Relaxed structures: ZnIn2S4

Sheets with different numbers of (0001) layers were taken from layered ZnIn2S4, stacked as in the bulk. Each sheet stands free in vacuum, and its atoms and in-plane lattice relaxed.

ZnIn2S4 (R3m), relaxed in r2SCAN+D4 (VASP):
{"group": "R3m", "cell": {"a": 3.879, "c": 36.745}, "sites": [["In", "3a", 0, 0, 0.063], ["In", "3a", 0, 0, 0.8379], ["S", "3a", 0, 0, 0.1294], ["S", "3a", 0, 0, 0.5384], ["S", "3a", 0, 0, 0.7011], ["S", "3a", 0, 0, 0.9558], ["Zn", "3a", 0, 0, 0.6089]]}

A sheet of ZnIn2S4 (R3m), 1 layer, relaxed in rev-vdW-DF2 (VASP):
7
Lattice="3.8944 0 0 -1.9472 3.3726 0 0 0 22.4696" pbc="T T F"
S 0 0 6.512
Zn 0 2.248 6.848
S 0 2.248 9.65
In 0 0 10.88
S 1.947 1.124 12.48
In 1.947 1.124 14.903
S 0 0 16.054

A sheet of ZnIn2S4 (R3m), 1 layer, relaxed in r2SCAN+D4 (VASP):
7
Lattice="3.8759 0 0 -1.938 3.3566 0 0 0 22.4696" pbc="T T F"
S 0 0 6.573
Zn 0 2.238 6.845
S 0 2.238 9.678
In 0 0 10.872
S 1.938 1.119 12.481
In 1.938 1.119 14.874
S 0 0 16.004

A sheet of ZnIn2S4 (R3m), 1 layer, relaxed in LDA (SIESTA):
7
Lattice="3.8484 0 0 -1.9242 3.3328 0 0 0 22.4696" pbc="T T F"
S 0 0 6.6
Zn 0 2.222 7.012
S 0 2.222 9.632
In 0 0 10.862
S 1.924 1.111 12.419
In 1.924 1.111 14.825
S 0 0 15.976
